Relaxed structures: Ru2CoNi2Al5

One point defect at a time was put into Ru2CoNi2Al5: Ni vacancy; Al-on-Ni antisite. The perfect cell has 40 atoms. Its lattice was held, and the atoms relaxed.

A neutral Ni vacancy in Ru2CoNi2Al5 (P4/mmm), 40-atom cell, spin-polarized, relaxed in r2SCAN (doubtful: the result may have an error that comes from the set-up or the analysis):
{"group": "I4mm", "cell": {"a": 5.894, "c": 28.437}, "sites": [["Al", "8c", 0.2462, 0.2462, 0.7022], ["Al", "8c", 0.2475, 0.2475, 0.6036], ["Al", "8c", 0.248, 0.248, 0.0001], ["Al", "8c", 0.2492, 0.2492, 0.2972], ["Al", "8c", 0.25, 0.25, 0.8967], ["Co", "2a", 0, 0, 0.2496], ["Co", "2a", 0, 0, 0.7516], ["Co", "4b", 0, 0.5, 0.2492], ["Ni", "2a", 0, 0, 0.1547], ["Ni", "2a", 0, 0, 0.3458], ["Ni", "2a", 0, 0, 0.8462], ["Ni", "4b", 0, 0.5, 0.1543], ["Ni", "4b", 0, 0.5, 0.3455], ["Ru", "2a", 0, 0, 0.0543], ["Ru", "2a", 0, 0, 0.4463], ["Ru", "2a", 0, 0, 0.5517], ["Ru", "2a", 0, 0, 0.9465], ["Ru", "4b", 0, 0.5, 0.0543], ["Ru", "4b", 0, 0.5, 0.4465]]}

A neutral Ni vacancy in Ru2CoNi2Al5 (P4/mmm), 40-atom cell, spin-polarized, relaxed in PBEsol (doubtful: the result may have an error that comes from the set-up or the analysis):
{"group": "I4mm", "cell": {"a": 5.879, "c": 28.426}, "sites": [["Al", "8c", 0.2446, 0.2446, 0.7017], ["Al", "8c", 0.246, 0.246, 0.604], ["Al", "8c", 0.2472, 0.2472, 0.0002], ["Al", "8c", 0.249, 0.249, 0.2973], ["Al", "8c", 0.2499, 0.2499, 0.3966], ["Co", "2a", 0, 0, 0.2494], ["Co", "2a", 0, 0, 0.7521], ["Co", "4b", 0, 0.5, 0.2491], ["Ni", "2a", 0, 0, 0.1549], ["Ni", "2a", 0, 0, 0.3456], ["Ni", "2a", 0, 0, 0.8462], ["Ni", "4b", 0, 0.5, 0.1543], ["Ni", "4b", 0, 0.5, 0.3454], ["Ru", "2a", 0, 0, 0.0548], ["Ru", "2a", 0, 0, 0.4464], ["Ru", "2a", 0, 0, 0.5512], ["Ru", "2a", 0, 0, 0.9464], ["Ru", "4b", 0, 0.5, 0.0544], ["Ru", "4b", 0, 0.5, 0.4465]]}

A neutral Al-on-Ni antisite in Ru2CoNi2Al5 (P4/mmm), 40-atom cell, spin-polarized, relaxed in r2SCAN (doubtful: the result may have an error that comes from the set-up or the analysis):
{"group": "I4mm", "cell": {"a": 5.894, "c": 28.437}, "sites": [["Al", "2a", 0, 0, 0.6518], ["Al", "8c", 0.2377, 0.2377, 0.1013], ["Al", "8c", 0.2404, 0.2404, 0.2041], ["Al", "8c", 0.2457, 0.2457, 0.4996], ["Al", "8c", 0.2476, 0.2476, 0.7983], ["Al", "8c", 0.2489, 0.2489, 0.897], ["Co", "2a", 0, 0, 0.2525], ["Co", "2a", 0, 0, 0.7473], ["Co", "4b", 0, 0.5, 0.2505], ["Ni", "2a", 0, 0, 0.1542], ["Ni", "2a", 0, 0, 0.3463], ["Ni", "2a", 0, 0, 0.8463], ["Ni", "4b", 0, 0.5, 0.1542], ["Ni", "4b", 0, 0.5, 0.346], ["Ru", "2a", 0, 0, 0.0498], ["Ru", "2a", 0, 0, 0.4461], ["Ru", "2a", 0, 0, 0.5578], ["Ru", "2a", 0, 0, 0.947], ["Ru", "4b", 0, 0.5, 0.0529], ["Ru", "4b", 0, 0.5, 0.4464]]}

A neutral Al-on-Ni antisite in Ru2CoNi2Al5 (P4/mmm), 40-atom cell, spin-polarized, relaxed in PBEsol (doubtful: the result may have an error that comes from the set-up or the analysis):
{"group": "I4mm", "cell": {"a": 5.879, "c": 28.426}, "sites": [["Al", "2a", 0, 0, 0.6519], ["Al", "8c", 0.2374, 0.2374, 0.1015], ["Al", "8c", 0.2403, 0.2403, 0.2041], ["Al", "8c", 0.2452, 0.2452, 0.4996], ["Al", "8c", 0.2475, 0.2475, 0.7983], ["Al", "8c", 0.2487, 0.2487, 0.8968], ["Co", "2a", 0, 0, 0.2526], ["Co", "2a", 0, 0, 0.7473], ["Co", "4b", 0, 0.5, 0.2506], ["Ni", "2a", 0, 0, 0.1544], ["Ni", "2a", 0, 0, 0.3461], ["Ni", "2a", 0, 0, 0.8462], ["Ni", "4b", 0, 0.5, 0.1544], ["Ni", "4b", 0, 0.5, 0.3458], ["Ru", "2a", 0, 0, 0.0495], ["Ru", "2a", 0, 0, 0.4459], ["Ru", "2a", 0, 0, 0.5579], ["Ru", "2a", 0, 0, 0.9472], ["Ru", "4b", 0, 0.5, 0.053], ["Ru", "4b", 0, 0.5, 0.4464]]}
